Relaxed structures: Ca2SbTaO6

Hydrostatic pressure was applied to Ca2SbTaO6. The atoms and the lattice relaxed at each pressure.

Ca2SbTaO6 (I4/m), at 2 GPa, relaxed in PBE:
{"group": "I4/m", "cell": {"a": 5.744, "c": 8.339}, "sites": [["Ca", "4d", 0, 0.5, 0.25], ["O", "4e", 0, 0, 0.2369], ["O", "8h", 0.1476, 0.6844, 0], ["Sb", "2b", 0, 0, 0.5], ["Ta", "2a", 0, 0, 0]]}

Ca2SbTaO6 (I4/m), at 4 GPa, relaxed in PBE:
{"group": "I4/m", "cell": {"a": 5.711, "c": 8.317}, "sites": [["Ca", "4d", 0, 0.5, 0.25], ["O", "4e", 0, 0, 0.2371], ["O", "8h", 0.1471, 0.6831, 0], ["Sb", "2b", 0, 0, 0.5], ["Ta", "2a", 0, 0, 0]]}

Ca2SbTaO6 (I4/m), at 6 GPa, relaxed in PBE:
{"group": "I4/m", "cell": {"a": 5.68, "c": 8.296}, "sites": [["Ca", "4d", 0, 0.5, 0.25], ["O", "4e", 0, 0, 0.2373], ["O", "8h", 0.1467, 0.6819, 0], ["Sb", "2b", 0, 0, 0.5], ["Ta", "2a", 0, 0, 0]]}
